Relaxed structures: MgTe

A uniaxial stress strained MgTe along [11-20]. Positive strain is tensile. The atoms and the rest of the lattice relaxed, so that the only stress is the imposed one.

MgTe (R-3m), relaxed in rVV10 (Quantum ESPRESSO):
{"group": "R-3m", "cell": {"a": 4.672, "c": 21.2}, "sites": [["Mg", "6c", 0, 0, 0.117], ["Te", "6c", 0, 0, 0.2551]]}

MgTe (R-3m), relaxed in vdW-DF (SIESTA):
{"group": "R-3m", "cell": {"a": 4.72, "c": 22.407}, "sites": [["Mg", "6c", 0, 0, 0.1191], ["Te", "6c", 0, 0, 0.2507]]}

MgTe (R-3m), -2% uniaxial strain along [11-20], relaxed in HSE06+D3 (VASP):
{"group": "C2/m", "cell": {"a": 8.086, "b": 4.522, "c": 7.699, "beta": 111.56}, "sites": [["Mg", "4i", 0.114, 0, 0.3543], ["Te", "4i", 0.2462, 0.5, 0.2431]]}

MgTe (R-3m), -2% uniaxial strain along [11-20], relaxed in rVV10 (Quantum ESPRESSO):
{"group": "C2/m", "cell": {"a": 8.179, "b": 4.579, "c": 7.632, "beta": 111.86}, "sites": [["Mg", "4i", 0.1137, 0, 0.352], ["Te", "4i", 0.2436, 0.5, 0.2342]]}

MgTe (R-3m), -2% uniaxial strain along [11-20], relaxed in r2SCAN+rVV10 (VASP):
{"group": "C2/m", "cell": {"a": 8.11, "b": 4.539, "c": 7.682, "beta": 111.59}, "sites": [["Mg", "4i", 0.1139, 0, 0.3533], ["Te", "4i", 0.2461, 0.5, 0.2419]]}

MgTe (R-3m), -2% uniaxial strain along [11-20], relaxed in vdW-DF (SIESTA):
{"group": "C2/m", "cell": {"a": 8.255, "b": 4.626, "c": 8.016, "beta": 111.0}, "sites": [["Mg", "4i", 0.1158, 0, 0.3583], ["Te", "4i", 0.2477, 0.5, 0.2473]]}

MgTe (R-3m), -1% uniaxial strain along [11-20], relaxed in HSE06+D3 (VASP):
{"group": "C2/m", "cell": {"a": 8.039, "b": 4.568, "c": 7.658, "beta": 111.01}, "sites": [["Mg", "4i", 0.1159, 0, 0.3537], ["Te", "4i", 0.247, 0.5, 0.2432]]}

MgTe (R-3m), -1% uniaxial strain along [11-20], relaxed in rVV10 (Quantum ESPRESSO):
{"group": "C2/m", "cell": {"a": 8.136, "b": 4.625, "c": 7.599, "beta": 111.39}, "sites": [["Mg", "4i", 0.1153, 0, 0.3514], ["Te", "4i", 0.2442, 0.5, 0.2344]]}

MgTe (R-3m), -1% uniaxial strain along [11-20], relaxed in r2SCAN+rVV10 (VASP):
{"group": "C2/m", "cell": {"a": 8.068, "b": 4.585, "c": 7.656, "beta": 111.1}, "sites": [["Mg", "4i", 0.1155, 0, 0.3528], ["Te", "4i", 0.2467, 0.5, 0.2424]]}

MgTe (R-3m), -1% uniaxial strain along [11-20], relaxed in vdW-DF (SIESTA):
{"group": "C2/m", "cell": {"a": 8.217, "b": 4.673, "c": 7.984, "beta": 110.76}, "sites": [["Mg", "4i", 0.1167, 0, 0.3576], ["Te", "4i", 0.2473, 0.5, 0.2473]]}

MgTe (R-3m), +1% uniaxial strain along [11-20], relaxed in HSE06+D3 (VASP):
{"group": "C2/m", "cell": {"a": 7.948, "b": 4.661, "c": 7.581, "beta": 109.88}, "sites": [["Mg", "4i", 0.1196, 0, 0.3525], ["Te", "4i", 0.2487, 0.5, 0.2436]]}

MgTe (R-3m), +1% uniaxial strain along [11-20], relaxed in rVV10 (Quantum ESPRESSO):
{"group": "C2/m", "cell": {"a": 8.049, "b": 4.719, "c": 7.526, "beta": 110.39}, "sites": [["Mg", "4i", 0.1186, 0, 0.3502], ["Te", "4i", 0.2455, 0.5, 0.2348]]}

MgTe (R-3m), +1% uniaxial strain along [11-20], relaxed in r2SCAN+D3(BJ) (our DFT code):
{"group": "C2/m", "cell": {"a": 7.959, "b": 4.668, "c": 7.551, "beta": 110.01}, "sites": [["Mg", "4i", 0.1193, 0, 0.3516], ["Te", "4i", 0.2482, 0.5, 0.2422]]}

MgTe (R-3m), +1% uniaxial strain along [11-20], relaxed in r2SCAN+rVV10 (VASP):
{"group": "C2/m", "cell": {"a": 7.976, "b": 4.678, "c": 7.581, "beta": 110.0}, "sites": [["Mg", "4i", 0.1192, 0, 0.3516], ["Te", "4i", 0.2482, 0.5, 0.2428]]}

MgTe (R-3m), +1% uniaxial strain along [11-20], relaxed in vdW-DF (SIESTA):
{"group": "C2/m", "cell": {"a": 8.132, "b": 4.768, "c": 7.89, "beta": 109.29}, "sites": [["Mg", "4i", 0.1219, 0, 0.3566], ["Te", "4i", 0.2485, 0, 0.7522]]}

MgTe (R-3m), +2% uniaxial strain along [11-20], relaxed in HSE06+D3 (VASP):
{"group": "C2/m", "cell": {"a": 7.901, "b": 4.707, "c": 7.54, "beta": 109.18}, "sites": [["Mg", "4i", 0.1218, 0, 0.3519], ["Te", "4i", 0.25, 0, 0.7561]]}

MgTe (R-3m), +2% uniaxial strain along [11-20], relaxed in rVV10 (Quantum ESPRESSO):
{"group": "C2/m", "cell": {"a": 8.003, "b": 4.766, "c": 7.487, "beta": 109.79}, "sites": [["Mg", "4i", 0.1205, 0, 0.3496], ["Te", "4i", 0.2465, 0.5, 0.2351]]}

MgTe (R-3m), +2% uniaxial strain along [11-20], relaxed in r2SCAN+D3(BJ) (our DFT code):
{"group": "C2/m", "cell": {"a": 7.911, "b": 4.715, "c": 7.511, "beta": 109.34}, "sites": [["Mg", "4i", 0.1215, 0, 0.351], ["Te", "4i", 0.2493, 0.5, 0.2425]]}

MgTe (R-3m), +2% uniaxial strain along [11-20], relaxed in r2SCAN+rVV10 (VASP):
{"group": "C2/m", "cell": {"a": 7.928, "b": 4.724, "c": 7.537, "beta": 109.32}, "sites": [["Mg", "4i", 0.1214, 0, 0.351], ["Te", "4i", 0.2494, 0.5, 0.243]]}

MgTe (R-3m), +2% uniaxial strain along [11-20], relaxed in vdW-DF (SIESTA):
{"group": "C2/m", "cell": {"a": 8.09, "b": 4.815, "c": 7.885, "beta": 109.16}, "sites": [["Mg", "4i", 0.1222, 0, 0.3561], ["Te", "4i", 0.2497, 0, 0.7514]]}

MgTe (R-3m), +2% uniaxial strain along [11-20], other dimensions held, relaxed in HSE06+D3 (VASP):
{"group": "C2/m", "cell": {"a": 7.993, "b": 4.707, "c": 7.621, "beta": 110.46}, "sites": [["Mg", "4i", 0.1181, 0, 0.3512], ["Te", "4i", 0.2469, 0.5, 0.2458]]}

MgTe (R-3m), +2% uniaxial strain along [11-20], other dimensions held, relaxed in rVV10 (Quantum ESPRESSO):
{"group": "C2/m", "cell": {"a": 8.092, "b": 4.766, "c": 7.564, "beta": 110.89}, "sites": [["Mg", "4i", 0.1174, 0, 0.3491], ["Te", "4i", 0.2441, 0.5, 0.2369]]}

MgTe (R-3m), +2% uniaxial strain along [11-20], other dimensions held, relaxed in r2SCAN+D3(BJ) (our DFT code):
{"group": "C2/m", "cell": {"a": 8.006, "b": 4.715, "c": 7.59, "beta": 110.59}, "sites": [["Mg", "4i", 0.1179, 0, 0.3503], ["Te", "4i", 0.2465, 0.5, 0.2443]]}

MgTe (R-3m), +2% uniaxial strain along [11-20], other dimensions held, relaxed in r2SCAN+rVV10 (VASP):
{"group": "C2/m", "cell": {"a": 8.022, "b": 4.724, "c": 7.617, "beta": 110.55}, "sites": [["Mg", "4i", 0.1178, 0, 0.3504], ["Te", "4i", 0.2466, 0.5, 0.2449]]}

MgTe (R-3m), +2% uniaxial strain along [11-20], other dimensions held, relaxed in vdW-DF (SIESTA):
{"group": "C2/m", "cell": {"a": 8.176, "b": 4.815, "c": 7.956, "beta": 110.03}, "sites": [["Mg", "4i", 0.1196, 0, 0.3555], ["Te", "4i", 0.2486, 0.5, 0.2505]]}
